Relaxed structures: NaMg2InSe4

Films of NaMg2InSe4 with (100) faces were cut to different thicknesses. Each has the bulk's composition, and bare surfaces. Indices refer to the conventional cell of the ordered crystal (I-42m). On the tetragonal axes of the simpler crystal in which Na and In aren't told apart, (100) is of the type {110}. The in-plane lattice was held at the bulk's, and all atoms relaxed.

NaMg2InSe4 (I-42m), relaxed in r2SCAN+D3(BJ):
{"group": "I-42m", "cell": {"a": 6.207, "c": 11.537}, "sites": [["In", "2b", 0, 0, 0.5], ["Mg", "4d", 0, 0.5, 0.25], ["Na", "2a", 0, 0, 0], ["Se", "8i", 0.2363, 0.2363, 0.6335]]}

The (100) surface of NaMg2InSe4 (I-42m), 6.2 Å film, relaxed in HSE06:
16
Lattice="11.6795 0 0 0 6.2412 0 0 0 19.064" pbc="T T F"
Se 9.907 1.788 6.465
Se 1.772 4.453 6.465
In 0 3.121 7.642
Na 5.84 3.121 7.608
Mg 9.308 0.485 8.448
Mg 2.371 5.756 8.448
Se 7.21 1.509 9.547
Se 1.37 1.612 9.517
Se 10.309 4.63 9.517
Se 4.469 4.732 9.547
Mg 3.468 2.636 10.616
Mg 8.211 3.606 10.616
In 5.84 0 11.422
Na 0 0 11.456
Se 4.067 1.333 12.599
Se 7.612 4.909 12.599

The (100) surface of NaMg2InSe4 (I-42m), 6.2 Å film, relaxed in PBEsol:
16
Lattice="11.4945 0 0 0 6.2499 0 0 0 19.064" pbc="T T F"
Se 9.668 1.852 6.476
Se 1.827 4.398 6.476
Na 5.747 3.125 7.546
In 0 3.125 7.641
Mg 9.19 0.52 8.482
Mg 2.304 5.73 8.482
Se 7.053 1.527 9.546
Se 1.306 1.598 9.518
Se 4.441 4.723 9.546
Se 10.188 4.652 9.518
Mg 3.443 2.605 10.582
Mg 8.052 3.645 10.582
In 5.747 0 11.423
Na 0 0 11.518
Se 3.921 1.273 12.588
Se 7.574 4.977 12.588

The (100) surface of NaMg2InSe4 (I-42m), 6.2 Å film, relaxed in r2SCAN:
16
Lattice="11.6373 0 0 0 6.2355 0 0 0 19.064" pbc="T T F"
Se 9.866 1.781 6.455
Se 1.771 4.454 6.455
In 0 3.118 7.635
Na 5.819 3.118 7.583
Mg 9.276 0.489 8.448
Mg 2.361 5.747 8.448
Se 7.181 1.511 9.548
Se 1.363 1.607 9.516
Se 10.275 4.629 9.516
Se 4.456 4.725 9.548
Mg 3.457 2.629 10.616
Mg 8.18 3.607 10.616
In 5.819 0 11.429
Na 0 0 11.481
Se 4.047 1.336 12.609
Se 7.59 4.899 12.609

The (100) surface of NaMg2InSe4 (I-42m), 6.2 Å film, relaxed in r2SCAN+D3(BJ):
16
Lattice="11.5345 0 0 0 6.207 0 0 0 19.064" pbc="T T F"
Se 9.745 1.784 6.449
Se 1.79 4.423 6.449
In 0 3.104 7.62
Na 5.767 3.104 7.559
Mg 9.194 0.492 8.453
Mg 2.34 5.715 8.453
Se 1.334 1.597 9.512
Se 10.201 4.61 9.512
Se 7.101 1.507 9.552
Se 4.433 4.7 9.552
Mg 3.427 2.612 10.611
Mg 8.108 3.595 10.611
In 5.767 0 11.444
Na 0 0 11.505
Se 3.978 1.319 12.615
Se 7.557 4.888 12.615

The (100) surface of NaMg2InSe4 (I-42m), 9.4 Å film, relaxed in HSE06:
24
Lattice="11.6795 0 0 0 6.2412 0 0 0 22.189" pbc="T T F"
Se 10.006 1.691 6.442
Se 1.674 4.55 6.442
In 0 3.121 7.67
Na 5.84 3.121 7.791
Mg 9.3 0.368 8.362
Mg 2.379 5.873 8.362
Se 1.535 1.725 9.456
Se 10.144 4.517 9.456
Se 7.315 1.505 9.581
Se 4.364 4.737 9.581
Na 0 0 11.094
In 5.84 0 11.094
Mg 2.958 3.121 11.094
Mg 8.721 3.121 11.094
Se 4.364 1.505 12.608
Se 7.315 4.737 12.608
Se 10.144 1.725 12.733
Se 1.535 4.517 12.733
Mg 2.379 0.368 13.827
Mg 9.3 5.873 13.827
Na 5.84 3.121 14.398
In 0 3.121 14.519
Se 1.674 1.691 15.747
Se 10.006 4.55 15.747

The (100) surface of NaMg2InSe4 (I-42m), 9.4 Å film, relaxed in PBEsol:
24
Lattice="11.4945 0 0 0 6.2499 0 0 0 22.189" pbc="T T F"
Se 9.819 1.709 6.412
Se 1.676 4.54 6.412
In 0 3.125 7.652
Na 5.747 3.125 7.776
Mg 9.19 0.384 8.362
Mg 2.304 5.866 8.362
Se 1.49 1.729 9.446
Se 10.005 4.52 9.446
Se 7.206 1.514 9.575
Se 4.288 4.736 9.575
Na 0 0 11.094
In 5.747 0 11.094
Mg 2.907 3.125 11.094
Mg 8.587 3.125 11.094
Se 4.288 1.514 12.614
Se 7.206 4.736 12.614
Se 10.005 1.729 12.743
Se 1.49 4.52 12.743
Mg 2.304 0.384 13.827
Mg 9.19 5.866 13.827
Na 5.747 3.125 14.413
In 0 3.125 14.537
Se 1.676 1.709 15.777
Se 9.819 4.54 15.777

The (100) surface of NaMg2InSe4 (I-42m), 9.4 Å film, relaxed in r2SCAN:
24
Lattice="11.6373 0 0 0 6.2355 0 0 0 22.189" pbc="T T F"
Se 9.969 1.684 6.436
Se 1.668 4.551 6.436
In 0 3.118 7.672
Na 5.819 3.118 7.753
Mg 9.263 0.372 8.364
Mg 2.374 5.864 8.364
Se 1.533 1.718 9.461
Se 10.104 4.517 9.461
Se 7.283 1.512 9.573
Se 4.354 4.724 9.573
Na 0 0 11.094
In 5.819 0 11.094
Mg 2.955 3.118 11.094
Mg 8.682 3.118 11.094
Se 4.354 1.512 12.616
Se 7.283 4.724 12.616
Se 10.104 1.718 12.728
Se 1.533 4.517 12.728
Mg 2.374 0.372 13.825
Mg 9.263 5.864 13.825
Na 5.819 3.118 14.436
In 0 3.118 14.517
Se 1.668 1.684 15.753
Se 9.969 4.551 15.753

The (100) surface of NaMg2InSe4 (I-42m), 9.4 Å film, relaxed in r2SCAN+D3(BJ):
24
Lattice="11.5345 0 0 0 6.207 0 0 0 22.189" pbc="T T F"
Se 9.862 1.68 6.427
Se 1.673 4.527 6.427
In 0 3.104 7.664
Na 5.767 3.104 7.727
Mg 9.181 0.372 8.364
Mg 2.354 5.835 8.364
Se 1.512 1.71 9.463
Se 10.023 4.497 9.463
Se 7.213 1.514 9.571
Se 4.321 4.693 9.571
Na 0 0 11.094
In 5.767 0 11.094
Mg 2.928 3.104 11.094
Mg 8.607 3.104 11.094
Se 4.321 1.514 12.618
Se 7.213 4.693 12.618
Se 10.023 1.71 12.726
Se 1.512 4.497 12.726
Mg 2.354 0.372 13.825
Mg 9.181 5.835 13.825
In 0 3.104 14.525
Na 5.767 3.104 14.462
Se 1.673 1.68 15.762
Se 9.862 4.527 15.762

The (100) surface of NaMg2InSe4 (I-42m), 12.5 Å film, relaxed in HSE06:
32
Lattice="11.6795 0 0 0 6.2412 0 0 0 25.3139" pbc="T T F"
Se 9.937 1.736 6.435
Se 1.743 4.505 6.435
In 0 3.121 7.613
Na 5.84 3.121 7.781
Mg 9.316 0.42 8.395
Mg 2.364 5.822 8.395
Se 1.443 1.675 9.437
Se 10.236 4.566 9.437
Se 7.316 1.546 9.619
Se 4.364 4.695 9.619
In 5.84 0 11.124
Mg 2.922 3.009 11.051
Mg 8.757 3.232 11.051
Na 0 0 11.233
Se 4.226 1.393 12.578
Se 7.453 4.848 12.578
Se 10.066 1.728 12.736
Se 1.614 4.514 12.736
Na 5.84 3.121 14.081
In 0 3.121 14.19
Mg 8.762 0.111 14.263
Mg 2.918 6.13 14.263
Se 1.476 1.575 15.695
Se 10.203 4.667 15.695
Se 7.283 1.446 15.877
Se 4.396 4.795 15.877
Mg 3.476 2.701 16.919
Mg 8.204 3.54 16.919
Na 0 0 17.533
In 5.84 0 17.701
Se 4.097 1.385 18.879
Se 7.582 4.856 18.879

The (100) surface of NaMg2InSe4 (I-42m), 12.5 Å film, relaxed in PBEsol:
32
Lattice="11.4945 0 0 0 6.2499 0 0 0 25.3139" pbc="T T F"
Se 9.709 1.787 6.431
Se 1.786 4.463 6.431
In 0 3.125 7.597
Na 5.747 3.125 7.731
Mg 9.221 0.448 8.424
Mg 2.273 5.802 8.424
Se 1.344 1.657 9.449
Se 10.151 4.593 9.449
Se 7.194 1.564 9.605
Se 4.3 4.686 9.605
Mg 2.864 3.002 11.02
Mg 8.631 3.248 11.02
In 5.747 0 11.119
Na 0 0 11.327
Se 4.12 1.377 12.566
Se 7.375 4.873 12.566
Se 9.867 1.748 12.748
Se 1.627 4.502 12.748
Na 5.747 3.125 13.987
In 0 3.125 14.194
Mg 8.611 0.123 14.294
Mg 2.883 6.127 14.294
Se 1.447 1.561 15.709
Se 10.047 4.689 15.709
Se 7.091 1.468 15.865
Se 4.403 4.782 15.865
Mg 3.474 2.677 16.89
Mg 8.02 3.573 16.89
Na 0 0 17.583
In 5.747 0 17.717
Se 3.962 1.338 18.883
Se 7.533 4.912 18.883

The (100) surface of NaMg2InSe4 (I-42m), 12.5 Å film, relaxed in r2SCAN:
32
Lattice="11.6373 0 0 0 6.2355 0 0 0 25.3139" pbc="T T F"
Se 9.897 1.73 6.429
Se 1.74 4.505 6.429
In 0 3.118 7.613
Na 5.819 3.118 7.746
Mg 9.277 0.424 8.398
Mg 2.36 5.811 8.398
Se 1.442 1.669 9.439
Se 10.196 4.566 9.439
Se 7.282 1.552 9.615
Se 4.355 4.683 9.615
In 5.819 0 11.13
Mg 2.916 3.007 11.051
Mg 8.721 3.228 11.051
Na 0 0 11.23
Se 4.208 1.397 12.588
Se 7.43 4.838 12.588
Se 10.026 1.72 12.726
Se 1.611 4.515 12.726
Na 5.819 3.118 14.084
In 0 3.118 14.184
Mg 8.735 0.11 14.263
Mg 2.902 6.125 14.263
Se 1.463 1.565 15.699
Se 10.174 4.67 15.699
Se 7.26 1.449 15.875
Se 4.377 4.787 15.875
Mg 3.459 2.693 16.916
Mg 8.179 3.542 16.916
Na 0 0 17.568
In 5.819 0 17.701
Se 4.079 1.388 18.885
Se 7.559 4.848 18.885

The (100) surface of NaMg2InSe4 (I-42m), 12.5 Å film, relaxed in r2SCAN+D3(BJ):
32
Lattice="11.5345 0 0 0 6.207 0 0 0 25.3139" pbc="T T F"
Se 9.784 1.728 6.432
Se 1.75 4.479 6.432
In 0 3.104 7.611
Na 5.767 3.104 7.721
Mg 9.198 0.43 8.414
Mg 2.336 5.777 8.414
Se 1.414 1.658 9.449
Se 10.12 4.549 9.449
Se 7.207 1.556 9.619
Se 4.328 4.652 9.619
Mg 2.891 2.991 11.049
Mg 8.643 3.216 11.049
In 5.767 0 11.138
Na 0 0 11.245
Se 4.163 1.392 12.594
Se 7.371 4.815 12.594
Se 9.93 1.711 12.72
Se 1.604 4.496 12.72
Na 5.767 3.104 14.069
In 0 3.104 14.176
Mg 8.658 0.112 14.265
Mg 2.876 6.095 14.265
Se 1.439 1.548 15.695
Se 10.095 4.659 15.695
Se 7.182 1.446 15.865
Se 4.353 4.761 15.865
Mg 3.431 2.674 16.9
Mg 8.104 3.533 16.9
Na 0 0 17.593
In 5.767 0 17.703
Se 4.017 1.375 18.882
Se 7.518 4.832 18.882

The (100) surface of NaMg2InSe4 (I-42m), 15.6 Å film, relaxed in HSE06:
40
Lattice="11.6795 0 0 0 6.2412 0 0 0 28.4389" pbc="T T F"
Se 9.967 1.713 6.43
Se 1.712 4.528 6.43
In 0 3.121 7.624
Na 5.84 3.121 7.794
Mg 9.334 0.401 8.387
Mg 2.345 5.84 8.387
Se 1.455 1.695 9.452
Se 10.224 4.546 9.452
Se 7.336 1.532 9.601
Se 4.344 4.71 9.601
In 5.84 0 11.089
Mg 2.92 3.048 11.073
Mg 8.76 3.193 11.073
Na 0 0 11.213
Se 4.29 1.445 12.561
Se 7.389 4.797 12.561
Se 10.077 1.687 12.763
Se 1.603 4.554 12.763
Mg 2.928 0 14.219
Mg 8.752 0 14.219
In 0 3.121 14.219
Na 5.84 3.121 14.219
Se 1.603 1.687 15.676
Se 10.077 4.554 15.676
Se 7.389 1.445 15.878
Se 4.29 4.797 15.878
Na 0 0 17.225
In 5.84 0 17.35
Mg 8.76 3.048 17.366
Mg 2.92 3.193 17.366
Se 4.344 1.532 18.838
Se 7.336 4.71 18.838
Se 10.224 1.695 18.987
Se 1.455 4.546 18.987
Mg 2.345 0.401 20.052
Mg 9.334 5.84 20.052
Na 5.84 3.121 20.645
In 0 3.121 20.815
Se 1.712 1.713 22.009
Se 9.967 4.528 22.009

The (100) surface of NaMg2InSe4 (I-42m), 15.6 Å film, relaxed in PBEsol:
40
Lattice="11.4945 0 0 0 6.2499 0 0 0 28.4389" pbc="T T F"
Se 9.761 1.746 6.41
Se 1.733 4.504 6.41
In 0 3.125 7.607
Na 5.747 3.125 7.76
Mg 9.219 0.412 8.388
Mg 2.276 5.838 8.388
Se 1.386 1.689 9.45
Se 10.109 4.561 9.45
Se 7.218 1.541 9.585
Se 4.277 4.709 9.585
In 5.747 0 11.086
Mg 2.868 3.051 11.052
Mg 8.626 3.199 11.052
Na 0 0 11.249
Se 4.215 1.455 12.558
Se 7.28 4.795 12.558
Se 9.901 1.694 12.76
Se 1.593 4.556 12.76
Mg 2.888 0 14.219
Mg 8.607 0 14.219
In 0 3.125 14.219
Na 5.747 3.125 14.219
Se 1.593 1.694 15.679
Se 9.901 4.556 15.679
Se 7.28 1.455 15.881
Se 4.215 4.795 15.881
Na 0 0 17.19
In 5.747 0 17.353
Mg 8.626 3.051 17.387
Mg 2.868 3.199 17.387
Se 4.277 1.541 18.854
Se 7.218 4.709 18.854
Se 10.109 1.689 18.989
Se 1.386 4.561 18.989
Mg 2.276 0.412 20.051
Mg 9.219 5.838 20.051
Na 5.747 3.125 20.679
In 0 3.125 20.832
Se 1.733 1.746 22.029
Se 9.761 4.504 22.029

The (100) surface of NaMg2InSe4 (I-42m), 15.6 Å film, relaxed in r2SCAN:
40
Lattice="11.6373 0 0 0 6.2355 0 0 0 28.4389" pbc="T T F"
Se 9.928 1.707 6.422
Se 1.709 4.529 6.422
In 0 3.118 7.622
Na 5.819 3.118 7.757
Mg 9.3 0.407 8.39
Mg 2.337 5.828 8.39
Se 1.451 1.689 9.454
Se 10.186 4.546 9.454
Se 7.305 1.539 9.596
Se 4.333 4.696 9.596
In 5.819 0 11.091
Mg 2.912 3.046 11.073
Mg 8.726 3.19 11.073
Na 0 0 11.212
Se 4.274 1.449 12.568
Se 7.364 4.787 12.568
Se 10.039 1.68 12.756
Se 1.598 4.555 12.756
Mg 2.917 0 14.219
Mg 8.721 0 14.219
In 0 3.118 14.219
Na 5.819 3.118 14.219
Se 1.598 1.68 15.683
Se 10.039 4.555 15.683
Se 7.364 1.449 15.871
Se 4.274 4.787 15.871
Na 0 0 17.226
In 5.819 0 17.347
Mg 8.726 3.046 17.365
Mg 2.912 3.19 17.365
Se 4.333 1.539 18.843
Se 7.305 4.696 18.843
Se 10.186 1.689 18.985
Se 1.451 4.546 18.985
Mg 2.337 0.407 20.049
Mg 9.3 5.828 20.049
Na 5.819 3.118 20.682
In 0 3.118 20.817
Se 1.709 1.707 22.017
Se 9.928 4.529 22.017

The (100) surface of NaMg2InSe4 (I-42m), 15.6 Å film, relaxed in r2SCAN+D3(BJ):
40
Lattice="11.5345 0 0 0 6.207 0 0 0 28.4389" pbc="T T F"
Se 9.816 1.705 6.431
Se 1.718 4.502 6.431
In 0 3.104 7.628
Na 5.767 3.104 7.741
Mg 9.213 0.406 8.405
Mg 2.322 5.801 8.405
Se 1.428 1.679 9.469
Se 10.106 4.528 9.469
Se 7.23 1.541 9.606
Se 4.304 4.666 9.606
In 5.767 0 11.106
Mg 2.885 3.033 11.08
Mg 8.65 3.174 11.08
Na 0 0 11.224
Se 4.233 1.449 12.58
Se 7.301 4.758 12.58
Se 9.95 1.669 12.756
Se 1.584 4.538 12.756
Mg 2.889 0 14.219
Mg 8.645 0 14.219
In 0 3.104 14.219
Na 5.767 3.104 14.219
Se 1.584 1.669 15.683
Se 9.95 4.538 15.683
Se 7.301 1.449 15.859
Se 4.233 4.758 15.859
Na 0 0 17.215
In 5.767 0 17.333
Mg 8.65 3.033 17.359
Mg 2.885 3.174 17.359
Se 4.304 1.541 18.833
Se 7.23 4.666 18.833
Se 10.106 1.679 18.97
Se 1.428 4.528 18.97
Mg 2.322 0.406 20.034
Mg 9.213 5.801 20.034
Na 5.767 3.104 20.697
In 0 3.104 20.811
Se 1.718 1.705 22.008
Se 9.816 4.502 22.008
